Relaxed structures: GeN2

In GeN2, one Ge atom in 16 was replaced by Be or C. All runs used one cell of 48 atoms, in which the atoms and the lattice relaxed.

GeN2 (Pa-3), relaxed in HSE12s (our DFT code):
{"group": "Pa-3", "cell": {"a": 4.631}, "sites": [["Ge", "4b", 0, 0, 0.5], ["N", "8c", 0.0893, 0.0893, 0.0893]]}

GeN2 (Pa-3), relaxed in LDA (CP2K):
{"group": "Pa-3", "cell": {"a": 4.631}, "sites": [["Ge", "4b", 0, 0, 0.5], ["N", "8c", 0.0893, 0.0893, 0.0893]]}

Be substituting for Ge in GeN2 (Pa-3), 1 in 16, relaxed in r2SCAN (our DFT code):
{"group": "R-3", "cell": {"a": 13.204, "c": 8.082}, "sites": [["Be", "3a", 0, 0, 0], ["Ge", "9e", 0, 0.5, 0], ["Ge", "18f", 0, 0.2475, 0.0013], ["Ge", "18f", 0.0819, 0.9166, 0.6704], ["N", "6c", 0, 0, 0.411], ["N", "18f", 0.0001, 0.5, 0.4107], ["N", "18f", 0.0236, 0.1352, 0.135], ["N", "18f", 0.0245, 0.6378, 0.1362], ["N", "18f", 0.0297, 0.2204, 0.4714], ["N", "18f", 0.055, 0.859, 0.196]]}

Be substituting for Ge in GeN2 (Pa-3), 1 in 16, relaxed in PBEsol (our DFT code):
{"group": "R-3", "cell": {"a": 13.219, "c": 8.089}, "sites": [["Be", "3a", 0, 0, 0], ["Ge", "9e", 0, 0.5, 0], ["Ge", "18f", 0.0001, 0.2475, 0.0014], ["Ge", "18f", 0.0819, 0.9166, 0.6705], ["N", "6c", 0, 0, 0.412], ["N", "18f", 0.0002, 0.5, 0.4118], ["N", "18f", 0.0242, 0.1349, 0.1347], ["N", "18f", 0.0252, 0.6381, 0.1365], ["N", "18f", 0.0294, 0.2207, 0.4717], ["N", "18f", 0.0553, 0.8597, 0.1955]]}

Be substituting for Ge in GeN2 (Pa-3), 1 in 16, relaxed in r2SCAN+D3(BJ) (our DFT code):
{"group": "R-3", "cell": {"a": 13.163, "c": 8.057}, "sites": [["Be", "3a", 0, 0, 0], ["Ge", "9e", 0, 0.5, 0], ["Ge", "18f", 0, 0.2475, 0.0013], ["Ge", "18f", 0.0819, 0.9166, 0.6704], ["N", "6c", 0, 0, 0.4108], ["N", "18f", 0.0001, 0.5, 0.4106], ["N", "18f", 0.0235, 0.1351, 0.1348], ["N", "18f", 0.0244, 0.6377, 0.1361], ["N", "18f", 0.0298, 0.2203, 0.4713], ["N", "18f", 0.0549, 0.8589, 0.196]]}

Be substituting for Ge in GeN2 (Pa-3), 1 in 16, relaxed in HSE06 (our DFT code):
{"group": "R-3", "cell": {"a": 13.148, "c": 8.048}, "sites": [["Be", "3a", 0, 0, 0], ["Ge", "9e", 0, 0.5, 0], ["Ge", "18f", 0, 0.2475, 0.0013], ["Ge", "18f", 0.0819, 0.9166, 0.6705], ["N", "6c", 0, 0, 0.4116], ["N", "18f", 0.0001, 0.5, 0.4113], ["N", "18f", 0.0239, 0.1356, 0.1354], ["N", "18f", 0.0249, 0.638, 0.1363], ["N", "18f", 0.0296, 0.2206, 0.4716], ["N", "18f", 0.0552, 0.8592, 0.1959]]}

C substituting for Ge in GeN2 (Pa-3), 1 in 16, relaxed in r2SCAN (our DFT code):
48
Lattice="4.6746 4.6457 -4.681 4.6554 -4.6565 4.6511 4.6853 -4.6895 -4.714" pbc="T T T"
N 9.8 -0.486 -7.377
Ge 9.361 -2.308 -7.05
N 7.423 -1.957 -6.596
N 8.937 0.368 -6.623
N 11.237 -4.289 -5.125
N 5.077 -1.9 -5.083
N 9.753 -1.942 -5.113
N 6.588 0.427 -5.113
N 5.112 2.873 -5.125
Ge 6.968 -2.275 -4.68
Ge 4.681 0.039 -4.698
N 12.019 -5.139 -4.291
N 8.889 -2.778 -4.303
N 7.414 -0.406 -4.251
N 9.721 -5.092 -2.8
N 6.569 -2.759 -2.797
N 11.243 -2.782 -2.796
N 9.785 -0.476 -2.802
N 5.075 -0.4 -2.766
N 6.606 1.877 -2.751
Ge 6.943 -4.681 -2.36
Ge 11.699 -4.69 -2.448
Ge 4.641 -2.372 -2.407
Ge 9.323 -2.371 -2.43
Ge 9.368 -6.997 -2.333
Ge 6.963 -0.028 -2.295
N 7.452 -6.616 -1.951
N 8.889 -4.248 -1.966
N 7.413 -1.923 -1.961
N 2.749 -1.933 -1.928
N 4.228 0.438 -1.935
N 6.575 -4.2 -0.437
N 5.048 -1.911 -0.433
N 1.718 0.252 -0.431
Ge 7.043 -7.036 -0.039
Ge 4.662 -4.656 -0.024
Ge 2.364 -2.355 0.011
Ge 6.983 -2.273 -0.017
Ge 4.622 -0.002 -0.02
N 8.883 -7.35 0.392
N 7.431 -5.044 0.363
N 4.243 -2.761 0.434
N 8.915 -2.623 0.377
N 2.647 -0.448 0.409
N 6.569 -2.761 1.926
Ge 7.028 -4.684 2.216
N 4.408 -4.379 2.933
C 5.069 -4.938 4.154

C substituting for Ge in GeN2 (Pa-3), 1 in 16, relaxed in PBEsol (our DFT code):
48
Lattice="4.6781 4.6503 -4.6839 4.6603 -4.6606 4.6559 4.6884 -4.6921 -4.7154" pbc="T T T"
N 9.802 -0.479 -7.385
Ge 9.368 -2.311 -7.055
N 7.426 -1.962 -6.606
N 8.951 0.364 -6.636
N 11.256 -4.296 -5.121
N 5.074 -1.907 -5.081
N 9.757 -1.947 -5.11
N 6.599 0.421 -5.112
Ge 6.973 -2.286 -4.685
Ge 4.685 0.044 -4.699
N 12.035 -5.135 -4.301
N 8.904 -2.773 -4.308
N 7.415 -0.403 -4.26
N 9.726 -5.092 -2.795
N 6.58 -2.757 -2.791
N 11.258 -2.778 -2.79
N 9.786 -0.468 -2.791
N 5.076 -0.396 -2.763
N 6.616 1.885 -2.749
Ge 6.951 -4.686 -2.361
Ge 11.71 -4.694 -2.445
Ge 4.647 -2.372 -2.406
Ge 9.332 -2.37 -2.425
Ge 9.375 -7.007 -2.333
Ge 6.976 -0.027 -2.297
N 7.452 -6.624 -1.956
N 8.903 -4.256 -1.97
N 7.414 -1.931 -1.965
N 2.748 -1.94 -1.933
N 4.239 0.433 -1.941
N 9.766 -1.775 -0.463
N 6.586 -4.21 -0.431
N 5.049 -1.918 -0.427
N 1.717 0.253 -0.428
Ge 7.048 -7.038 -0.036
Ge 4.665 -4.661 -0.02
Ge 2.363 -2.354 0.01
Ge 6.99 -2.278 -0.015
Ge 4.624 -0.002 -0.02
N 8.899 -7.358 0.386
N 7.432 -5.045 0.363
N 4.251 -2.757 0.429
N 8.928 -2.616 0.373
N 2.642 -0.439 0.403
N 6.581 -2.757 1.931
Ge 7.03 -4.687 2.229
N 4.413 -4.389 2.94
C 5.054 -4.935 4.178

C substituting for Ge in GeN2 (Pa-3), 1 in 16, relaxed in r2SCAN+D3(BJ) (our DFT code):
48
Lattice="4.6595 4.6313 -4.6645 4.6419 -4.6415 4.6367 4.6697 -4.6727 -4.6957" pbc="T T T"
N 9.769 -0.482 -7.355
Ge 9.33 -2.301 -7.024
N 7.4 -1.948 -6.571
N 8.907 0.369 -6.601
N 11.203 -4.272 -5.106
N 5.061 -1.894 -5.067
N 9.723 -1.934 -5.093
N 6.566 0.425 -5.096
Ge 6.945 -2.275 -4.664
Ge 4.666 0.039 -4.68
N 11.986 -5.12 -4.274
N 8.861 -2.769 -4.285
N 7.392 -0.406 -4.235
N 9.693 -5.075 -2.788
N 6.549 -2.75 -2.785
N 11.207 -2.771 -2.784
N 9.752 -0.471 -2.788
N 5.06 -0.4 -2.757
N 6.584 1.872 -2.742
Ge 6.924 -4.665 -2.35
Ge 11.662 -4.674 -2.434
Ge 4.628 -2.363 -2.396
Ge 9.294 -2.361 -2.416
Ge 9.338 -6.975 -2.324
Ge 6.945 -0.027 -2.287
N 8.862 -4.232 -1.954
N 7.391 -1.916 -1.951
N 7.428 -6.591 -1.942
N 2.742 -1.925 -1.919
N 4.215 0.437 -1.927
N 9.735 -1.773 -0.468
N 6.554 -4.188 -0.435
N 5.034 -1.904 -0.432
N 1.715 0.261 -0.429
Ge 7.02 -7.012 -0.036
Ge 4.647 -4.641 -0.022
Ge 2.355 -2.345 0.011
Ge 6.962 -2.268 -0.015
Ge 4.609 -0.002 -0.019
N 8.857 -7.331 0.391
N 7.408 -5.03 0.366
N 4.229 -2.752 0.434
N 8.887 -2.617 0.378
N 2.643 -0.443 0.409
N 6.548 -2.752 1.918
Ge 7.004 -4.668 2.217
N 4.388 -4.359 2.925
C 5.04 -4.91 4.159

C substituting for Ge in GeN2 (Pa-3), 1 in 16, relaxed in HSE06 (our DFT code):
48
Lattice="4.6536 4.6253 -4.6666 4.632 -4.6369 4.6334 4.6651 -4.6728 -4.7025" pbc="T T T"
N 9.753 -0.485 -7.351
Ge 9.321 -2.296 -7.029
N 7.387 -1.957 -6.576
N 8.895 0.363 -6.596
N 11.183 -4.276 -5.112
N 5.054 -1.893 -5.066
N 9.706 -1.939 -5.096
N 6.56 0.423 -5.096
N 5.089 2.854 -5.105
Ge 6.939 -2.249 -4.664
Ge 4.661 0.036 -4.687
N 11.965 -5.118 -4.282
N 8.848 -2.766 -4.298
N 7.377 -0.398 -4.239
N 9.672 -5.069 -2.794
N 11.189 -2.768 -2.787
N 6.542 -2.744 -2.79
N 9.738 -0.476 -2.797
N 5.046 -0.396 -2.757
N 6.58 1.869 -2.739
Ge 11.647 -4.672 -2.45
Ge 6.904 -4.665 -2.352
Ge 4.615 -2.365 -2.404
Ge 9.277 -2.37 -2.435
Ge 9.328 -6.967 -2.328
Ge 6.923 -0.029 -2.286
N 7.418 -6.595 -1.951
N 8.847 -4.234 -1.968
N 7.378 -1.916 -1.962
N 2.729 -1.924 -1.923
N 4.208 0.436 -1.934
N 6.546 -4.18 -0.438
N 5.02 -1.904 -0.43
N 1.697 0.236 -0.413
Ge 7.013 -7.012 -0.044
Ge 4.64 -4.636 -0.032
Ge 2.358 -2.352 0.013
Ge 6.949 -2.259 -0.019
Ge 4.601 -0.002 -0.022
N 7.395 -5.02 0.348
N 8.84 -7.317 0.389
N 4.227 -2.746 0.433
N 8.876 -2.611 0.368
N 2.626 -0.448 0.406
N 6.538 -2.751 1.926
Ge 7.001 -4.668 2.184
N 4.396 -4.37 2.918
C 5.077 -4.946 4.097

C substituting for Ge in GeN2 (Pa-3), 1 in 16, relaxed in HSE12s (our DFT code):
48
Lattice="4.628 4.5994 -4.6421 4.6064 -4.6113 4.6086 4.6398 -4.6479 -4.6787" pbc="T T T"
N 9.7 -0.484 -7.31
Ge 9.27 -2.283 -6.993
N 8.845 0.362 -6.557
N 7.346 -1.947 -6.54
N 11.119 -4.252 -5.088
N 9.653 -1.929 -5.07
N 6.523 0.421 -5.069
N 5.064 2.836 -5.079
N 5.029 -1.882 -5.042
Ge 6.901 -2.234 -4.64
N 11.897 -5.092 -4.258
N 8.798 -2.753 -4.276
N 7.337 -0.395 -4.215
N 9.619 -5.042 -2.781
N 11.126 -2.753 -2.773
N 6.506 -2.729 -2.777
N 9.685 -0.475 -2.785
N 5.018 -0.395 -2.743
N 6.543 1.857 -2.725
Ge 11.584 -4.647 -2.439
Ge 4.59 -2.354 -2.392
Ge 9.225 -2.36 -2.425
Ge 9.277 -6.928 -2.317
Ge 6.866 -4.64 -2.34
Ge 6.882 -0.029 -2.274
N 8.797 -4.211 -1.958
N 7.338 -1.904 -1.952
N 7.379 -6.56 -1.941
N 2.713 -1.911 -1.913
N 4.183 0.434 -1.923
N 6.509 -4.156 -0.438
N 4.993 -1.893 -0.429
N 1.687 0.234 -0.405
Ge 9.242 -4.578 -0.055
Ge 6.975 -6.976 -0.045
Ge 4.615 -4.61 -0.034
Ge 2.346 -2.34 0.014
Ge 6.911 -2.246 -0.019
Ge 4.576 -0.002 -0.022
N 7.356 -4.993 0.343
N 8.789 -7.275 0.389
N 4.204 -2.731 0.432
N 8.827 -2.598 0.365
N 2.612 -0.447 0.405
N 6.501 -2.738 1.916
Ge 6.966 -4.643 2.167
N 4.373 -4.345 2.9
C 5.06 -4.926 4.06

C substituting for Ge in GeN2 (Pa-3), 1 in 16, relaxed in LDA (CP2K):
48
Lattice="4.6219 4.599 -4.6226 4.6084 -4.6068 4.6013 4.6297 -4.6321 -4.6479" pbc="T T T"
N 9.69 -0.472 -7.295
Ge 9.253 -2.28 -6.956
N 8.841 0.369 -6.552
N 7.339 -1.928 -6.513
N 11.122 -4.236 -5.05
N 5.018 -1.881 -5.02
N 9.643 -1.914 -5.041
N 6.517 0.423 -5.045
Ge 6.888 -2.267 -4.621
Ge 4.628 0.044 -4.635
N 8.797 -2.739 -4.24
N 7.331 -0.401 -4.2
N 9.617 -5.031 -2.754
N 6.499 -2.726 -2.752
N 11.123 -2.745 -2.75
N 9.671 -0.457 -2.742
N 5.02 -0.394 -2.729
N 6.534 1.864 -2.714
Ge 11.573 -4.634 -2.404
Ge 4.594 -2.343 -2.372
Ge 9.222 -2.334 -2.38
Ge 9.262 -6.918 -2.297
Ge 6.872 -4.627 -2.326
Ge 6.895 -0.024 -2.266
N 7.364 -6.537 -1.918
N 8.799 -4.197 -1.931
N 2.721 -1.914 -1.903
N 7.329 -1.902 -1.928
N 4.185 0.43 -1.908
N 6.504 -4.163 -0.422
N 4.997 -1.892 -0.422
N 9.647 -1.747 -0.446
N 1.707 0.272 -0.422
Ge 6.965 -6.953 -0.027
Ge 4.61 -4.606 -0.012
Ge 2.333 -2.321 0.01
Ge 6.91 -2.252 -0.01
Ge 4.573 -0.001 -0.016
N 8.794 -7.278 0.389
N 7.348 -4.99 0.375
N 4.197 -2.728 0.427
N 8.819 -2.594 0.383
N 2.625 -0.435 0.406
N 7.269 -0.442 0.414
N 6.502 -2.727 1.904
Ge 6.944 -4.63 2.221
N 4.346 -4.322 2.906
C 4.959 -4.846 4.177
